Relaxed structures: Pt2NiCd

Films of Pt2NiCd with (010) faces were cut to different thicknesses. Each has the bulk's composition, and bare surfaces. Indices refer to the conventional cell of the ordered crystal (C2/m). On the hexagonal axes of the simpler crystal in which Ni and Cd aren't told apart, (010) is of the type {11-20}. The in-plane lattice was held at the bulk's, and all atoms relaxed.

Pt2NiCd (C2/m), relaxed in PBE (CP2K):
{"group": "C2/m", "cell": {"a": 9.264, "b": 2.833, "c": 4.833, "beta": 102.1}, "sites": [["Cd", "2a", 0, 0, 0], ["Ni", "2d", 0, 0.5, 0.5], ["Pt", "4i", 0.2411, 0, 0.7363]]}

The (010) surface of Pt2NiCd (C2/m), 4.1 Å film, relaxed in LDA (VASP):
12
Lattice="4.7152 -0.005 0 -1.9087 8.853 0 0 0 15.7636" pbc="T T F"
Cd -0.954 4.427 6.32
Pt 0.861 2.296 6.586
Pt 1.945 6.552 6.586
Ni 2.358 -0.002 6.747
Cd 0 0 7.882
Pt 3.166 2.215 7.882
Ni 1.403 4.424 7.882
Pt -0.359 6.633 7.882
Ni 2.358 -0.002 9.017
Pt 0.861 2.296 9.177
Pt 1.945 6.552 9.177
Cd -0.954 4.427 9.444

The (010) surface of Pt2NiCd (C2/m), 4.1 Å film, relaxed in PBE (CP2K):
12
Lattice="4.8332 0.0013 0 -1.9444 9.057 0 0 0 15.7636" pbc="T T F"
Cd -0.972 4.529 6.221
Pt 0.883 2.36 6.557
Pt 2.005 6.699 6.557
Ni 2.417 0.001 6.712
Cd 0 0 7.882
Pt 3.242 2.282 7.882
Ni 1.444 4.529 7.882
Pt -0.354 6.777 7.882
Ni 2.417 0.001 9.052
Pt 0.883 2.36 9.206
Pt 2.005 6.699 9.206
Cd -0.972 4.529 9.543

The (010) surface of Pt2NiCd (C2/m), 5.5 Å film, relaxed in LDA (VASP):
16
Lattice="4.7152 -0.005 0 -1.9087 8.853 0 0 0 17.1454" pbc="T T F"
Cd -0.954 4.427 6.317
Pt 0.759 2.334 6.615
Pt 2.048 6.514 6.615
Ni 2.358 -0.002 6.792
Cd 0 0 7.731
Pt 3.045 2.217 7.824
Pt -0.239 6.631 7.824
Ni 1.403 4.424 7.914
Ni 2.358 -0.002 9.231
Pt 0.715 2.205 9.321
Pt 2.091 6.643 9.321
Cd -0.954 4.427 9.414
Ni 1.403 4.424 10.353
Pt 3.002 2.088 10.53
Pt -0.196 6.76 10.53
Cd 0 0 10.829

The (010) surface of Pt2NiCd (C2/m), 5.5 Å film, relaxed in PBE (CP2K):
16
Lattice="4.8332 0.0013 0 -1.9444 9.057 0 0 0 17.1454" pbc="T T F"
Cd -0.972 4.529 6.201
Pt 0.775 2.404 6.587
Pt 2.114 6.655 6.587
Ni 2.417 0.001 6.72
Cd 0 0 7.714
Pt 3.12 2.268 7.797
Pt -0.232 6.79 7.797
Ni 1.444 4.529 7.918
Ni 2.417 0.001 9.227
Pt 0.741 2.262 9.348
Pt 2.148 6.797 9.348
Cd -0.972 4.529 9.432
Ni 1.444 4.529 10.425
Pt 3.086 2.126 10.559
Pt -0.198 6.932 10.559
Cd 0 0 10.944

The (010) surface of Pt2NiCd (C2/m), 6.9 Å film, relaxed in LDA (VASP):
20
Lattice="4.7152 -0.005 0 -1.9087 8.853 0 0 0 18.5272" pbc="T T F"
Cd -0.954 4.427 6.283
Pt 0.809 2.342 6.648
Pt 1.997 6.506 6.648
Ni 2.358 -0.002 6.83
Cd 0 0 7.745
Pt 3.116 2.193 7.834
Pt -0.309 6.655 7.834
Ni 1.403 4.424 7.928
Ni 2.358 -0.002 9.264
Pt 0.835 2.243 9.264
Cd -0.954 4.427 9.264
Pt 1.971 6.605 9.264
Ni 1.403 4.424 10.6
Pt 3.116 2.193 10.693
Pt -0.309 6.655 10.693
Cd 0 0 10.782
Ni 2.358 -0.002 11.697
Pt 0.809 2.342 11.879
Pt 1.997 6.506 11.879
Cd -0.954 4.427 12.244

The (010) surface of Pt2NiCd (C2/m), 6.9 Å film, relaxed in PBE (CP2K):
20
Lattice="4.8332 0.0013 0 -1.9444 9.057 0 0 0 18.5272" pbc="T T F"
Cd -0.972 4.529 6.155
Pt 0.825 2.402 6.592
Pt 2.064 6.657 6.592
Ni 2.417 0.001 6.752
Cd 0 0 7.713
Pt 3.188 2.246 7.804
Pt -0.299 6.813 7.804
Ni 1.444 4.529 7.888
Ni 2.417 0.001 9.264
Pt 0.861 2.31 9.264
Cd -0.972 4.529 9.264
Pt 2.028 6.748 9.264
Ni 1.444 4.529 10.639
Pt 3.188 2.246 10.724
Pt -0.299 6.813 10.724
Cd 0 0 10.815
Ni 2.417 0.001 11.775
Pt 0.825 2.402 11.935
Pt 2.064 6.657 11.935
Cd -0.972 4.529 12.372

The (010) surface of Pt2NiCd (C2/m), 8.3 Å film, relaxed in LDA (VASP):
24
Lattice="4.7152 -0.005 0 -1.9087 8.853 0 0 0 19.909" pbc="T T F"
Cd -0.954 4.427 6.286
Pt 0.774 2.35 6.629
Pt 2.032 6.498 6.629
Ni 2.358 -0.002 6.806
Cd 0 0 7.69
Pt 3.064 2.197 7.857
Ni 1.403 4.424 7.94
Pt -0.257 6.651 7.857
Ni 2.358 -0.002 9.248
Pt 0.753 2.275 9.276
Cd -0.954 4.427 9.293
Pt 2.053 6.573 9.276
Cd 0 0 10.616
Pt 3.008 2.147 10.633
Pt -0.201 6.701 10.633
Ni 1.403 4.424 10.661
Ni 2.358 -0.002 11.969
Pt 0.697 2.225 12.052
Pt 2.109 6.623 12.052
Cd -0.954 4.427 12.219
Ni 1.403 4.424 13.103
Pt 2.987 2.071 13.28
Pt -0.18 6.777 13.28
Cd 0 0 13.623

The (010) surface of Pt2NiCd (C2/m), 8.3 Å film, relaxed in PBE (CP2K):
24
Lattice="4.8332 0.0013 0 -1.9444 9.057 0 0 0 19.909" pbc="T T F"
Cd -0.972 4.529 6.137
Pt 0.792 2.42 6.569
Pt 2.097 6.638 6.569
Ni 2.417 0.001 6.704
Cd 0 0 7.623
Pt 3.138 2.248 7.815
Pt -0.249 6.81 7.815
Ni 1.444 4.529 7.905
Ni 2.417 0.001 9.212
Pt 0.778 2.334 9.27
Cd -0.972 4.529 9.276
Pt 2.111 6.724 9.27
Cd 0 0 10.633
Pt 3.083 2.196 10.639
Pt -0.195 6.862 10.639
Ni 1.444 4.529 10.697
Ni 2.417 0.001 12.004
Pt 0.723 2.282 12.094
Pt 2.166 6.776 12.094
Cd -0.972 4.529 12.286
Ni 1.444 4.529 13.205
Pt 3.069 2.11 13.34
Pt -0.18 6.948 13.34
Cd 0 0 13.772
